Relaxed structures: CaAg2O4

In CaAg2O4, one Ag atom in 8 was replaced by Cu or Pd. All runs used one cell of 28 atoms, in which the atoms and the lattice relaxed.

CaAg2O4 (I41/a), relaxed in HSE06:
{"group": "I4_1/a", "origin": 2, "cell": {"a": 5.964, "c": 9.996}, "sites": [["Ag", "8d", 0, 0, 0.5], ["Ca", "4a", 0, 0.25, 0.125], ["O", "16f", 0.1494, 0.0408, 0.3243]]}

Cu substituting for Ag in CaAg2O4 (I41/a), 1 in 8, relaxed in HSE06:
28
Lattice="-2.9763 -2.946 -4.9589 -2.931 -2.9924 4.9595 -5.935 5.9661 -0.054" pbc="T T T"
Cu -2.974 -1.464 -3.726
Ag -8.931 1.533 -3.742
O -7.155 -0.857 -3.03
O -4.69 0.914 -3.041
Ca -5.904 -2.939 -2.505
Ca -5.964 3.01 -2.514
O -3.785 -1.702 -2.094
O -8.041 1.753 -1.99
Ag -7.407 0.023 -1.273
Ag -4.422 0.006 -1.309
Ag -10.393 0.04 -1.238
Ag -1.486 0.009 -1.246
O -6.774 -1.707 -0.557
O -5.041 1.729 -0.553
O -6.831 4.239 -0.548
O -5.094 -4.218 -0.398
Ca -8.85 -2.963 -0.033
Ca -2.976 -2.981 0.013
O -4.152 -0.884 0.449
O -10.125 -0.868 0.495
O -7.66 0.904 0.484
O -1.586 0.922 0.52
Ag -5.883 -1.487 1.196
Ag -5.919 1.496 1.206
O -4.317 -3.896 1.947
O -7.686 3.876 1.964
O -5.007 -1.247 2.961
O -6.797 1.263 2.966

Cu substituting for Ag in CaAg2O4 (I41/a), 1 in 8, relaxed in PBEsol:
28
Lattice="-2.951 -2.9219 -4.9668 -2.9054 -2.965 4.9654 -5.8879 5.9183 -0.0528" pbc="T T T"
Cu -2.949 -1.452 -3.732
Ag -8.858 1.521 -3.748
O -4.684 0.919 -3.053
O -7.063 -0.855 -3.043
Ca -5.854 -2.913 -2.51
Ca -5.916 2.986 -2.517
O -3.752 -1.714 -2.09
O -7.971 1.772 -1.984
Ag -7.346 0.025 -1.275
Ag -4.385 0.01 -1.311
Ag -10.307 0.041 -1.24
Ag -1.474 0.009 -1.248
O -6.72 -1.722 -0.567
O -4.995 1.75 -0.562
O -6.782 4.174 -0.556
O -5.052 -4.154 -0.408
Ca -2.95 -2.956 0.012
Ca -8.776 -2.936 -0.034
O -10.007 -0.869 0.502
O -4.084 -0.876 0.458
O -7.629 0.905 0.492
O -1.6 0.923 0.533
Ag -5.834 -1.471 1.197
Ag -5.87 1.486 1.208
O -4.253 -3.87 1.936
O -7.657 3.848 1.958
O -4.959 -1.202 2.972
O -6.745 1.222 2.978

Cu substituting for Ag in CaAg2O4 (I41/a), 1 in 8, relaxed in r2SCAN:
28
Lattice="-2.9631 -2.9327 -4.9921 -2.9138 -2.9756 4.9883 -5.9125 5.9439 -0.0549" pbc="T T T"
Cu -2.961 -1.457 -3.751
Ag -8.895 1.529 -3.769
O -7.094 -0.85 -3.06
O -4.7 0.918 -3.07
Ca -5.875 -2.923 -2.525
Ca -5.941 3 -2.531
O -3.757 -1.716 -2.106
O -8.012 1.776 -1.996
Ag -7.375 0.028 -1.284
Ag -4.401 0.011 -1.32
Ag -1.48 0.01 -1.255
Ag -10.348 0.044 -1.248
O -6.737 -1.721 -0.572
O -5.022 1.754 -0.567
O -6.803 4.196 -0.561
O -5.079 -4.172 -0.407
Ca -2.961 -2.966 0.011
Ca -8.808 -2.945 -0.038
O -10.049 -0.863 0.502
O -4.1 -0.871 0.458
O -7.655 0.905 0.492
O -1.597 0.922 0.535
Ag -5.854 -1.474 1.201
Ag -5.893 1.494 1.212
O -4.277 -3.878 1.943
O -7.686 3.859 1.966
O -4.983 -1.208 2.985
O -6.764 1.234 2.991

Pd substituting for Ag in CaAg2O4 (I41/a), 1 in 8, spin-polarized, relaxed in HSE06:
28
Lattice="-2.9432 -2.9689 -4.9926 -2.9781 -2.9584 5.0068 -6 6.0063 0.0267" pbc="T T T"
Pd -2.957 -1.476 -3.741
O -7.178 -0.853 -2.975
O -4.727 0.937 -2.977
Ca -5.951 2.989 -2.484
Ca -5.931 -2.953 -2.437
O -3.856 -1.696 -1.977
O -8.043 1.781 -1.974
Ag -7.446 0.048 -1.224
Ag -4.47 0.025 -1.225
Ag -1.486 0.009 -1.245
O -5.037 -4.215 -0.499
O -6.85 -1.685 -0.475
O -5.078 1.767 -0.481
O -6.874 4.272 -0.503
Ca -2.962 -2.958 -0.039
Ca -8.941 -2.893 0.035
O -4.219 -0.871 0.535
O -10.166 -0.841 0.528
O -7.715 0.949 0.527
O -1.66 0.905 0.518
Ag -5.963 -1.448 1.283
Ag -5.975 1.532 1.272
Ag -5.987 4.513 1.261
O -4.29 -3.846 1.999
O -7.731 3.936 2.009
O -5.075 -1.207 3.047
O -6.872 1.298 3.025
Ag -7.479 3.04 3.768

Pd substituting for Ag in CaAg2O4 (I41/a), 1 in 8, spin-polarized, relaxed in PBEsol:
28
Lattice="-2.9303 -2.9373 -5.0082 -2.9326 -2.9265 5.0032 -5.9506 5.9516 0.0077" pbc="T T T"
Pd -2.942 -1.459 -3.755
O -7.092 -0.843 -3.015
O -4.728 0.944 -3.007
Ca -5.884 -2.907 -2.493
Ca -5.923 2.977 -2.501
O -3.799 -1.707 -2.004
O -7.989 1.802 -1.98
Ag -4.426 0.028 -1.25
Ag -1.476 0.01 -1.251
Ag -7.383 0.054 -1.25
O -5.017 -4.138 -0.503
O -6.778 -1.695 -0.519
O -5.03 1.779 -0.512
O -6.828 4.202 -0.515
Ca -8.844 -2.87 0.002
Ca -8.882 3.014 -0.006
O -4.135 -0.872 0.517
O -10.039 -0.837 0.507
O -7.674 0.95 0.516
O -1.701 0.943 0.503
Ag -5.898 -1.435 1.255
Ag -5.918 1.522 1.254
Ag -5.938 4.48 1.254
O -4.185 -3.85 1.998
O -7.701 3.916 1.992
O -5.008 -1.157 3.024
O -6.806 1.265 3.021
Ag -7.41 3.017 3.759

Pd substituting for Ag in CaAg2O4 (I41/a), 1 in 8, spin-polarized, relaxed in r2SCAN:
28
Lattice="-2.9357 -2.9515 -5.0288 -2.9545 -2.9407 5.0334 -5.9777 5.9799 0.0176" pbc="T T T"
Pd -2.949 -1.466 -3.769
O -7.122 -0.842 -3.017
O -4.74 0.939 -3.013
Ca -5.906 -2.927 -2.478
Ca -5.939 2.987 -2.506
O -3.819 -1.711 -1.997
O -8.023 1.805 -1.984
Ag -1.481 0.01 -1.255
Ag -4.449 0.028 -1.244
Ag -7.415 0.053 -1.244
O -5.034 -4.162 -0.509
O -6.807 -1.698 -0.504
O -5.061 1.787 -0.504
O -6.847 4.225 -0.517
Ca -8.891 -2.88 0.019
Ca -2.947 -2.946 -0.027
O -4.163 -0.865 0.534
O -10.09 -0.832 0.525
O -7.708 0.948 0.529
O -1.692 0.925 0.52
Ag -5.931 -1.437 1.277
Ag -5.947 1.529 1.271
Ag -5.964 4.495 1.264
O -4.225 -3.846 2.003
O -7.731 3.923 2.007
O -6.834 1.271 3.045
O -5.048 -1.167 3.058
Ag -7.446 3.03 3.785
